Relaxed structures: SnSi5

Biaxial strain was applied to SnSi5 in the (0001) plane. Positive strain is tensile. The atoms and the rest of the lattice relaxed, so that the only stress is the imposed one.

SnSi5 (P3m1), relaxed in TPSS (VASP):
{"group": "P3m1", "cell": {"a": 3.985, "c": 9.814}, "sites": [["Si", "1a", 0, 0, 0.2694], ["Si", "1a", 0, 0, 0.5083], ["Si", "1b", "1/3", "2/3", 0.8993], ["Si", "1c", "2/3", "1/3", 0.5835], ["Si", "1c", "2/3", "1/3", 0.8245], ["Sn", "1b", "1/3", "2/3", 0.1651]]}

SnSi5 (P3m1), -2.4% biaxial strain in the (0001) plane, relaxed in r2SCAN (VASP):
{"group": "P3m1", "cell": {"a": 3.88, "c": 9.881}, "sites": [["Si", "1a", 0, 0, 0.2708], ["Si", "1a", 0, 0, 0.507], ["Si", "1b", "1/3", "2/3", 0.901], ["Si", "1c", "2/3", "1/3", 0.5848], ["Si", "1c", "2/3", "1/3", 0.8235], ["Sn", "1b", "1/3", "2/3", 0.1629]]}

SnSi5 (P3m1), -2.4% biaxial strain in the (0001) plane, relaxed in PBEsol (VASP):
{"group": "P3m1", "cell": {"a": 3.874, "c": 9.893}, "sites": [["Si", "1a", 0, 0, 0.2722], ["Si", "1a", 0, 0, 0.5081], ["Si", "1b", "1/3", "2/3", 0.9001], ["Si", "1c", "2/3", "1/3", 0.5853], ["Si", "1c", "2/3", "1/3", 0.8234], ["Sn", "1b", "1/3", "2/3", 0.1609]]}

SnSi5 (P3m1), -2.4% biaxial strain in the (0001) plane, relaxed in TPSS (VASP):
{"group": "P3m1", "cell": {"a": 3.891, "c": 9.927}, "sites": [["Si", "1a", 0, 0, 0.2725], ["Si", "1a", 0, 0, 0.508], ["Si", "1b", "1/3", "2/3", 0.8996], ["Si", "1c", "2/3", "1/3", 0.5851], ["Si", "1c", "2/3", "1/3", 0.8231], ["Sn", "1b", "1/3", "2/3", 0.1616]]}

SnSi5 (P3m1), -2.4% biaxial strain in the (0001) plane, relaxed in LDA (CP2K):
{"group": "P3m1", "cell": {"a": 3.839, "c": 9.762}, "sites": [["Si", "1a", 0, 0, 0.2697], ["Si", "1a", 0, 0, 0.5068], ["Si", "1b", "1/3", "2/3", 0.9017], ["Si", "1c", "2/3", "1/3", 0.5848], ["Si", "1c", "2/3", "1/3", 0.824], ["Sn", "1b", "1/3", "2/3", 0.163]]}

SnSi5 (P3m1), -1.2% biaxial strain in the (0001) plane, relaxed in r2SCAN (VASP):
{"group": "P3m1", "cell": {"a": 3.928, "c": 9.829}, "sites": [["Si", "1a", 0, 0, 0.2697], ["Si", "1a", 0, 0, 0.5075], ["Si", "1b", "1/3", "2/3", 0.9004], ["Si", "1c", "2/3", "1/3", 0.5841], ["Si", "1c", "2/3", "1/3", 0.8242], ["Sn", "1b", "1/3", "2/3", 0.1642]]}

SnSi5 (P3m1), -1.2% biaxial strain in the (0001) plane, relaxed in PBEsol (VASP):
{"group": "P3m1", "cell": {"a": 3.922, "c": 9.816}, "sites": [["Si", "1a", 0, 0, 0.2702], ["Si", "1a", 0, 0, 0.5082], ["Si", "1b", "1/3", "2/3", 0.9], ["Si", "1c", "2/3", "1/3", 0.5842], ["Si", "1c", "2/3", "1/3", 0.8243], ["Sn", "1b", "1/3", "2/3", 0.1632]]}

SnSi5 (P3m1), -1.2% biaxial strain in the (0001) plane, relaxed in TPSS (VASP):
{"group": "P3m1", "cell": {"a": 3.939, "c": 9.862}, "sites": [["Si", "1a", 0, 0, 0.2707], ["Si", "1a", 0, 0, 0.5081], ["Si", "1b", "1/3", "2/3", 0.8995], ["Si", "1c", "2/3", "1/3", 0.5842], ["Si", "1c", "2/3", "1/3", 0.8239], ["Sn", "1b", "1/3", "2/3", 0.1636]]}

SnSi5 (P3m1), -1.2% biaxial strain in the (0001) plane, relaxed in LDA (CP2K):
{"group": "P3m1", "cell": {"a": 3.886, "c": 9.704}, "sites": [["Si", "1a", 0, 0, 0.2682], ["Si", "1a", 0, 0, 0.5071], ["Si", "1b", "1/3", "2/3", 0.9014], ["Si", "1c", "2/3", "1/3", 0.5839], ["Si", "1c", "2/3", "1/3", 0.8247], ["Sn", "1b", "1/3", "2/3", 0.1646]]}

SnSi5 (P3m1), +1.2% biaxial strain in the (0001) plane, relaxed in r2SCAN (VASP):
{"group": "P3m1", "cell": {"a": 4.023, "c": 9.734}, "sites": [["Si", "1a", 0, 0, 0.2675], ["Si", "1a", 0, 0, 0.5082], ["Si", "1b", "1/3", "2/3", 0.8995], ["Si", "1c", "2/3", "1/3", 0.5829], ["Si", "1c", "2/3", "1/3", 0.8253], ["Sn", "1b", "1/3", "2/3", 0.1666]]}

SnSi5 (P3m1), +1.2% biaxial strain in the (0001) plane, relaxed in PBEsol (VASP):
{"group": "P3m1", "cell": {"a": 4.017, "c": 9.709}, "sites": [["Si", "1a", 0, 0, 0.2675], ["Si", "1a", 0, 0, 0.5087], ["Si", "1b", "1/3", "2/3", 0.8993], ["Si", "1c", "2/3", "1/3", 0.5827], ["Si", "1c", "2/3", "1/3", 0.8256], ["Sn", "1b", "1/3", "2/3", 0.1662]]}

SnSi5 (P3m1), +1.2% biaxial strain in the (0001) plane, relaxed in TPSS (VASP):
{"group": "P3m1", "cell": {"a": 4.035, "c": 9.765}, "sites": [["Si", "1a", 0, 0, 0.2683], ["Si", "1a", 0, 0, 0.5086], ["Si", "1b", "1/3", "2/3", 0.8988], ["Si", "1c", "2/3", "1/3", 0.5829], ["Si", "1c", "2/3", "1/3", 0.8251], ["Sn", "1b", "1/3", "2/3", 0.1664]]}

SnSi5 (P3m1), +1.2% biaxial strain in the (0001) plane, relaxed in LDA (CP2K):
{"group": "P3m1", "cell": {"a": 3.98, "c": 9.605}, "sites": [["Si", "1a", 0, 0, 0.266], ["Si", "1a", 0, 0, 0.508], ["Si", "1b", "1/3", "2/3", 0.9004], ["Si", "1c", "2/3", "1/3", 0.5825], ["Si", "1c", "2/3", "1/3", 0.826], ["Sn", "1b", "1/3", "2/3", 0.167]]}

SnSi5 (P3m1), +2.4% biaxial strain in the (0001) plane, relaxed in r2SCAN (VASP):
{"group": "P3m1", "cell": {"a": 4.071, "c": 9.691}, "sites": [["Si", "1a", 0, 0, 0.2665], ["Si", "1a", 0, 0, 0.5085], ["Si", "1b", "1/3", "2/3", 0.8991], ["Si", "1c", "2/3", "1/3", 0.5823], ["Si", "1c", "2/3", "1/3", 0.8258], ["Sn", "1b", "1/3", "2/3", 0.1677]]}

SnSi5 (P3m1), +2.4% biaxial strain in the (0001) plane, relaxed in PBEsol (VASP):
{"group": "P3m1", "cell": {"a": 4.065, "c": 9.66}, "sites": [["Si", "1a", 0, 0, 0.2664], ["Si", "1a", 0, 0, 0.5091], ["Si", "1b", "1/3", "2/3", 0.8988], ["Si", "1c", "2/3", "1/3", 0.5821], ["Si", "1c", "2/3", "1/3", 0.8262], ["Sn", "1b", "1/3", "2/3", 0.1675]]}

SnSi5 (P3m1), +2.4% biaxial strain in the (0001) plane, relaxed in LDA (GPAW):
{"group": "P3m1", "cell": {"a": 4.038, "c": 9.592}, "sites": [["Si", "1a", 0, 0, 0.2659], ["Si", "1a", 0, 0, 0.5089], ["Si", "1b", "1/3", "2/3", 0.8992], ["Si", "1c", "2/3", "1/3", 0.582], ["Si", "1c", "2/3", "1/3", 0.8265], ["Sn", "1b", "1/3", "2/3", 0.1675]]}

SnSi5 (P3m1), +2.4% biaxial strain in the (0001) plane, relaxed in TPSS (VASP):
{"group": "P3m1", "cell": {"a": 4.082, "c": 9.721}, "sites": [["Si", "1a", 0, 0, 0.2672], ["Si", "1a", 0, 0, 0.5089], ["Si", "1b", "1/3", "2/3", 0.8985], ["Si", "1c", "2/3", "1/3", 0.5823], ["Si", "1c", "2/3", "1/3", 0.8256], ["Sn", "1b", "1/3", "2/3", 0.1676]]}

SnSi5 (P3m1), +2.4% biaxial strain in the (0001) plane, other dimensions held, relaxed in r2SCAN (VASP):
{"group": "P3m1", "cell": {"a": 4.071, "c": 9.787}, "sites": [["Si", "1a", 0, 0, 0.267], ["Si", "1a", 0, 0, 0.5079], ["Si", "1b", "1/3", "2/3", 0.8996], ["Si", "1c", "2/3", "1/3", 0.5827], ["Si", "1c", "2/3", "1/3", 0.8253], ["Sn", "1b", "1/3", "2/3", 0.1674]]}

SnSi5 (P3m1), +2.4% biaxial strain in the (0001) plane, other dimensions held, relaxed in PBEsol (VASP):
{"group": "P3m1", "cell": {"a": 4.065, "c": 9.757}, "sites": [["Si", "1a", 0, 0, 0.2669], ["Si", "1a", 0, 0, 0.5085], ["Si", "1b", "1/3", "2/3", 0.8993], ["Si", "1c", "2/3", "1/3", 0.5825], ["Si", "1c", "2/3", "1/3", 0.8257], ["Sn", "1b", "1/3", "2/3", 0.1671]]}

SnSi5 (P3m1), +2.4% biaxial strain in the (0001) plane, other dimensions held, relaxed in TPSS (VASP):
{"group": "P3m1", "cell": {"a": 4.082, "c": 9.81}, "sites": [["Si", "1a", 0, 0, 0.2676], ["Si", "1a", 0, 0, 0.5084], ["Si", "1b", "1/3", "2/3", 0.8989], ["Si", "1c", "2/3", "1/3", 0.5827], ["Si", "1c", "2/3", "1/3", 0.8251], ["Sn", "1b", "1/3", "2/3", 0.1673]]}

SnSi5 (P3m1), +2.4% biaxial strain in the (0001) plane, other dimensions held, relaxed in LDA (CP2K):
{"group": "P3m1", "cell": {"a": 4.027, "c": 9.653}, "sites": [["Si", "1a", 0, 0, 0.2655], ["Si", "1a", 0, 0, 0.5079], ["Si", "1b", "1/3", "2/3", 0.9004], ["Si", "1c", "2/3", "1/3", 0.5824], ["Si", "1c", "2/3", "1/3", 0.8261], ["Sn", "1b", "1/3", "2/3", 0.1678]]}
